Relaxed structures: TaNbN

A uniaxial stress strained TaNbN along [0001]. Positive strain is tensile. The atoms and the rest of the lattice relaxed, so that the only stress is the imposed one.

TaNbN (P3m1), -1% uniaxial strain along [0001], relaxed in PBEsol (VASP):
{"group": "P3m1", "cell": {"a": 3.107, "c": 4.762}, "sites": [["N", "1a", 0, 0, 0.4987], ["Nb", "1c", "2/3", "1/3", 0.7503], ["Ta", "1b", "1/3", "2/3", 0.2511]]}

TaNbN (P3m1), -0.5% uniaxial strain along [0001], relaxed in PBEsol (VASP):
{"group": "P3m1", "cell": {"a": 3.102, "c": 4.786}, "sites": [["N", "1a", 0, 0, 0.4986], ["Nb", "1c", "2/3", "1/3", 0.7504], ["Ta", "1b", "1/3", "2/3", 0.2509]]}

TaNbN (P3m1), +0.5% uniaxial strain along [0001], relaxed in PBEsol (VASP):
{"group": "P3m1", "cell": {"a": 3.092, "c": 4.834}, "sites": [["N", "1a", 0, 0, 0.4986], ["Nb", "1c", "2/3", "1/3", 0.7507], ["Ta", "1b", "1/3", "2/3", 0.2507]]}

TaNbN (P3m1), +1% uniaxial strain along [0001], relaxed in PBEsol (VASP):
{"group": "P3m1", "cell": {"a": 3.086, "c": 4.858}, "sites": [["N", "1a", 0, 0, 0.4986], ["Nb", "1c", "2/3", "1/3", 0.7509], ["Ta", "1b", "1/3", "2/3", 0.2505]]}

TaNbN (P3m1), +1% uniaxial strain along [0001], other dimensions held, relaxed in PBEsol (VASP):
{"group": "P3m1", "cell": {"a": 3.097, "c": 4.858}, "sites": [["N", "1a", 0, 0, 0.4985], ["Nb", "1c", "2/3", "1/3", 0.7504], ["Ta", "1b", "1/3", "2/3", 0.2511]]}
